Relaxed structures: La2Cu3Si

One point defect at a time was put into La2Cu3Si: Si vacancy; Cu vacancy. The perfect cell has 36 atoms. Its lattice was held, and the atoms relaxed.

La2Cu3Si (P63/mmc), relaxed in PBEsol:
{"group": "P6_3/mmc", "cell": {"a": 5.485, "c": 8.15}, "sites": [["Cu", "6h", 0.1591, 0.3183, 0.75], ["La", "4f", "1/3", "2/3", 0.0555], ["Si", "2a", 0, 0, 0]]}

A neutral Si vacancy in La2Cu3Si (P63/mmc), 36-atom cell, relaxed in r2SCAN:
{"group": "R-3", "cell": {"a": 9.646, "c": 24.701}, "sites": [["Cu", "18f", 0.0001, 0.8484, 0.0855], ["Cu", "18f", 0.0053, 0.8467, 0.4162], ["Cu", "18f", 0.0053, 0.1596, 0.2514], ["La", "18f", 0.0001, 0.6673, 0.1829], ["La", "18f", 0.0009, 0.6712, 0.9831], ["Si", "3b", 0, 0, 0.5], ["Si", "6c", 0, 0, 0.1705], ["Si", "6c", 0, 0, 0.3336]]}

A neutral Si vacancy in La2Cu3Si (P63/mmc), 36-atom cell, relaxed in PBEsol:
{"group": "R-3", "cell": {"a": 9.501, "c": 24.45}, "sites": [["Cu", "18f", 0.0001, 0.8451, 0.0854], ["Cu", "18f", 0.004, 0.1622, 0.2513], ["Cu", "18f", 0.004, 0.8428, 0.4161], ["La", "18f", 0.0001, 0.667, 0.1842], ["La", "18f", 0.0007, 0.6714, 0.9819], ["Si", "3b", 0, 0, 0.5], ["Si", "6c", 0, 0, 0.1701], ["Si", "6c", 0, 0, 0.3335]]}

A neutral Cu vacancy in La2Cu3Si (P63/mmc), 36-atom cell, relaxed in r2SCAN:
{"group": "C2", "cell": {"a": 16.707, "b": 9.646, "c": 9.94, "beta": 124.07}, "sites": [["Cu", "2b", 0, 0.7564, 0.5], ["Cu", "4c", 0.0754, 0.3463, 0.9997], ["Cu", "4c", 0.0798, 0.991, 0.4971], ["Cu", "4c", 0.0899, 0.4964, 0.5009], ["Cu", "4c", 0.1023, 0.85, 0.9993], ["Cu", "4c", 0.168, 0.2589, 0.4999], ["Cu", "4c", 0.1729, 0.0762, 0.9995], ["Cu", "4c", 0.2467, 0.3345, 0], ["Cu", "4c", 0.2496, 0.4942, 0.5043], ["La", "4c", 0.064, 0.081, 0.1925], ["La", "4c", 0.0643, 0.2487, 0.6978], ["La", "4c", 0.0915, 0.7451, 0.2747], ["La", "4c", 0.0989, 0.5832, 0.7997], ["La", "4c", 0.2322, 0.5835, 0.2001], ["La", "4c", 0.2337, 0.7482, 0.6961], ["Si", "4c", 0.0839, 0.9175, 0.7444], ["Si", "4c", 0.0854, 0.4128, 0.2548], ["Si", "4c", 0.2468, 0.4165, 0.746]]}

A neutral Cu vacancy in La2Cu3Si (P63/mmc), 36-atom cell, relaxed in PBEsol:
{"group": "C2", "cell": {"a": 16.455, "b": 9.501, "c": 9.824, "beta": 123.94}, "sites": [["Cu", "2a", 0, 0.9191, 0], ["Cu", "4c", 0.0766, 0.5088, 0.4997], ["Cu", "4c", 0.0815, 0.1599, 0.9983], ["Cu", "4c", 0.0871, 0.6647, 0.0012], ["Cu", "4c", 0.0983, 0.0169, 0.4995], ["Cu", "4c", 0.1681, 0.4221, 0.0008], ["Cu", "4c", 0.1715, 0.2457, 0.4995], ["Cu", "4c", 0.248, 0.5016, 0.4999], ["Cu", "4c", 0.2498, 0.1622, 0.9967], ["La", "4c", 0.0632, 0.2486, 0.6902], ["La", "4c", 0.0638, 0.4154, 0.1948], ["La", "4c", 0.0935, 0.9119, 0.7805], ["La", "4c", 0.1003, 0.7498, 0.3065], ["La", "4c", 0.2293, 0.7499, 0.6937], ["La", "4c", 0.2325, 0.9151, 0.194], ["Si", "4c", 0.0833, 0.0838, 0.244], ["Si", "4c", 0.0854, 0.5794, 0.7554], ["Si", "4c", 0.2468, 0.5834, 0.2455]]}
